SrZn2InSi (I4mm)

SrZn2InSi was derived from SrZn2GaSi (I4mm) by replacing Ga by In.

We optimised the atoms and lattice with plane-wave r2SCAN in our DFT code, keeping the symmetry. For comparison we relaxed it with PBEsol (our DFT code).

Computing times, on virtual CPUs of a shared AMD EPYC server
Method | k-points | One run
r2SCAN (our DFT code) | 9×9×9 | 43 s on 1 CPU
PBEsol (our DFT code) | 9×9×9 | 32 s on 1 CPU
OFR2 (VASP) | 9×9×9 | not given
LAK (VASP) | 9×9×9 | not given
HSE06 (our DFT code) | 7×7×7 | 58 s on 4 CPUs
HSE12s (our DFT code) | 7×7×7 | 68 s on 4 CPUs
One run is the wall time to compute the 5-atom cell from scratch, at fixed geometry with those k-points, plus any analysis of its bands, orbitals and charges, which differs between methods.

The plasma energy is the unscreened one, from the bands' slopes on the Fermi surface, which was sampled on a fine grid of its own, and not on the k-mesh. It is not the plasmon's energy, which is shifted by transitions between bands. Among metals that have been measured, Drude fits to optical data mostly come within 10% of such values for simple and noble metals. They are up to about 40% lower for transition metals and their compounds, and lower still for strongly correlated ones. The mean over directions is a root mean square, and can be far from the value in any one direction: here the values in the basal plane and along c differ by a factor of up to 1.9. The resistivity is only the part that phonons cause in a perfect, ordered crystal, by the Boltzmann equation with harmonic phonons and no thermal expansion. In tests, half of 74 compounds measured 1.1 to 2 times r2SCAN's value, or 1.2 to 2.1 times PBEsol's, in part from their defects. A quarter measured more, carbides often several times as much, and a few about a third less than was computed. The mean over directions is the inverse of the mean conductivity, and is near a polycrystal's value.

data_SrZn2InSi
_symmetry_space_group_name_H-M 'I4mm'
_symmetry_Int_Tables_number 107
_cell_length_a 4.356
_cell_length_b 4.356
_cell_length_c 11.268
_cell_angle_alpha 90
_cell_angle_beta 90
_cell_angle_gamma 90
loop_
_atom_site_label
_atom_site_fract_x
_atom_site_fract_y
_atom_site_fract_z
Si1 0 0 0.3794
Zn1 0 0.5 0.26
In1 0 0 0.6167
Sr1 0 0 0.9914

Property | r2SCAN | PBEsol
Formation energy (eV/atom) | −0.333 | −0.297
Volume per atom (Å³) | 21.38 | 20.76
Resistivity from phonons at 300 K (mean over directions), in μΩ cm | 18.4 | 17.4
Drude plasma energy (mean over directions), in eV | 4.59 | 4.50

It has no band gap in r2SCAN. It has none in HSE06 or HSE12s either.

At 0 K, r2SCAN finds no imaginary vibration in a supercell of 135 atoms.